Relaxed structures: SnPt3S4Se4

One point defect at a time was put into SnPt3S4Se4: S vacancy (site 2 of 2); Pt-on-Se antisite (next to 1 Pt and 2 Sn); S-on-Pt antisite (site 3 of 3). The perfect cell has 24 atoms. Its lattice was held, and the atoms relaxed.

SnPt3S4Se4 (P2/m), relaxed in rVV10:
{"group": "P2/m", "cell": {"a": 6.476, "b": 3.74, "c": 10.725, "beta": 90.36}, "sites": [["Pt", "1c", 0, 0, 0.5], ["Pt", "1e", 0.5, 0.5, 0], ["Pt", "1h", 0.5, 0.5, 0.5], ["S", "2m", 0.3347, 0, 0.6106], ["S", "2n", 0.1659, 0.5, 0.3889], ["Se", "2m", 0.352, 0, 0.1357], ["Se", "2n", 0.1848, 0.5, 0.8537], ["Sn", "1a", 0, 0, 0]]}

A neutral S vacancy (site 2 of 2) in SnPt3S4Se4 (P2/m), 24-atom cell, relaxed in rVV10:
23
Lattice="-6.476 -3.7404 -0.0212 6.476 -3.7404 0.0212 0.033 -3.7404 10.7245" pbc="T T T"
Sn -0.007 -3.74 0.04
Se -2.316 -3.74 1.448
Se 4.192 -3.74 1.432
Se 1.218 -5.642 1.57
Se 1.218 -1.839 1.57
S -1.062 -5.627 4.19
S 5.414 -5.594 4.211
S 2.209 -3.74 4.212
Pt 0.012 -7.481 5.407
Pt -3.202 -5.632 5.402
Pt 3.274 -5.589 5.423
Pt 0.026 -3.74 5.367
S -5.352 -5.572 6.496
S 1.124 -5.65 6.517
S -2.184 -3.74 6.497
S -2.153 -7.481 6.677
Se -1.179 -9.327 9.126
Se -1.179 -5.634 9.126
Se -4.165 -7.481 9.214
Se 2.277 -7.481 9.262
Pt -3.213 -5.613 10.679
Pt 3.263 -5.609 10.7
Sn 0.03 -3.74 10.705

A neutral Pt-on-Se antisite (next to 1 Pt and 2 Sn) in SnPt3S4Se4 (P2/m), 24-atom cell, relaxed in rVV10:
24
Lattice="-6.476 -3.7404 -0.0212 6.476 -3.7404 0.0212 0.033 -3.7404 10.7245" pbc="T T T"
Sn 0.026 -7.403 0.135
Pt 3.199 -5.611 0.07
Sn 0.026 -3.819 0.135
Pt 3.204 -1.87 0.063
Se 4.12 -3.761 1.518
Se -2.356 -3.719 1.497
Se 1.211 -1.87 1.656
Pt 1.083 -5.611 1.804
S -0.923 -5.611 4.024
S 2.168 -7.414 4.071
S 5.442 -5.611 4.124
S 2.168 -3.808 4.071
Pt -3.2 -5.611 5.197
Pt 0.048 -7.48 5.299
Pt 3.282 -5.611 5.312
Pt 0.048 -3.741 5.299
S -2.139 -7.445 6.447
S -5.333 -5.611 6.442
S -2.139 -3.776 6.447
S 1.121 -5.611 6.508
Se -1.19 -9.351 9.209
Se -4.198 -7.476 9.308
Se 2.278 -7.486 9.329
Se -1.139 -5.611 9.302

A neutral S-on-Pt antisite (site 3 of 3) in SnPt3S4Se4 (P2/m), 24-atom cell, relaxed in rVV10:
{"group": "C2/m", "cell": {"a": 12.952, "b": 7.481, "c": 12.493, "beta": 120.86}, "sites": [["Pt", "2d", 0, 0.5, 0.5], ["Pt", "4f", 0.25, 0.25, 0.5], ["Pt", "4i", 0.2499, 0, 0.9998], ["S", "2c", 0, 0, 0.5], ["S", "4i", 0.1112, 0.5, 0.3883], ["S", "4i", 0.114, 0, 0.3837], ["S", "8j", 0.144, 0.2593, 0.6161], ["Se", "4i", 0.1654, 0.5, 0.1465], ["Se", "4i", 0.1667, 0, 0.1472], ["Se", "8j", 0.108, 0.2498, 0.8643], ["Sn", "4g", 0, 0.2502, 0]]}
